Relaxed structures: Ba5AuAg4

One point defect at a time was put into Ba5AuAg4: Ba vacancy (site 1 of 3); Ba-on-Au antisite. The perfect cell has 40 atoms. Its lattice was held, and the atoms relaxed.

Ba5AuAg4 (P4/mmm), relaxed in PBEsol:
{"group": "P4/mmm", "cell": {"a": 3.995, "c": 19.774}, "sites": [["Ag", "2h", 0.5, 0.5, 0.101], ["Ag", "2h", 0.5, 0.5, 0.3016], ["Au", "1d", 0.5, 0.5, 0.5], ["Ba", "1a", 0, 0, 0], ["Ba", "2g", 0, 0, 0.2014], ["Ba", "2g", 0, 0, 0.4046]]}

A neutral Ba vacancy (site 1 of 3) in Ba5AuAg4 (P4/mmm), 40-atom cell, relaxed in r2SCAN:
{"group": "I4/mmm", "cell": {"a": 8.143, "c": 40.469}, "sites": [["Ag", "16m", 0.1927, 0.1927, 0.1419], ["Ag", "16m", 0.2032, 0.2032, 0.4441], ["Au", "8f", 0.25, 0.25, 0.25], ["Ba", "2b", 0, 0, 0.5], ["Ba", "4c", 0, 0.5, 0], ["Ba", "4e", 0, 0, 0.0698], ["Ba", "4e", 0, 0, 0.2031], ["Ba", "4e", 0, 0, 0.2929], ["Ba", "4e", 0, 0, 0.3849], ["Ba", "8g", 0, 0.5, 0.1004], ["Ba", "8g", 0, 0.5, 0.2013]]}

A neutral Ba vacancy (site 1 of 3) in Ba5AuAg4 (P4/mmm), 40-atom cell, relaxed in PBEsol:
{"group": "I4/mmm", "cell": {"a": 7.99, "c": 39.549}, "sites": [["Ag", "16m", 0.1914, 0.1914, 0.1412], ["Ag", "16m", 0.2018, 0.2018, 0.4434], ["Au", "8f", 0.25, 0.25, 0.25], ["Ba", "2b", 0, 0, 0.5], ["Ba", "4c", 0, 0.5, 0], ["Ba", "4e", 0, 0, 0.069], ["Ba", "4e", 0, 0, 0.2034], ["Ba", "4e", 0, 0, 0.293], ["Ba", "4e", 0, 0, 0.3839], ["Ba", "8g", 0, 0.5, 0.1001], ["Ba", "8g", 0, 0.5, 0.2008]]}

A neutral Ba-on-Au antisite in Ba5AuAg4 (P4/mmm), 40-atom cell, relaxed in r2SCAN:
{"group": "I4/mmm", "cell": {"a": 8.143, "c": 40.469}, "sites": [["Ag", "4e", 0, 0, 0.1038], ["Ag", "4e", 0, 0, 0.1993], ["Ag", "4e", 0, 0, 0.2991], ["Ag", "4e", 0, 0, 0.4079], ["Ag", "8g", 0, 0.5, 0.1015], ["Ag", "8g", 0, 0.5, 0.2003], ["Au", "2a", 0, 0, 0], ["Au", "4c", 0, 0.5, 0], ["Ba", "2b", 0, 0, 0.5], ["Ba", "8f", 0.25, 0.25, 0.25], ["Ba", "16m", 0.2334, 0.2334, 0.0511], ["Ba", "16m", 0.2476, 0.2476, 0.3496]]}

A neutral Ba-on-Au antisite in Ba5AuAg4 (P4/mmm), 40-atom cell, relaxed in PBEsol:
{"group": "I4/mmm", "cell": {"a": 7.99, "c": 39.549}, "sites": [["Ag", "4e", 0, 0, 0.1044], ["Ag", "4e", 0, 0, 0.1988], ["Ag", "4e", 0, 0, 0.2989], ["Ag", "4e", 0, 0, 0.4074], ["Ag", "8g", 0, 0.5, 0.1014], ["Ag", "8g", 0, 0.5, 0.2002], ["Au", "2a", 0, 0, 0], ["Au", "4c", 0, 0.5, 0], ["Ba", "2b", 0, 0, 0.5], ["Ba", "8f", 0.25, 0.25, 0.25], ["Ba", "16m", 0.2333, 0.2333, 0.0511], ["Ba", "16m", 0.2468, 0.2468, 0.3497]]}
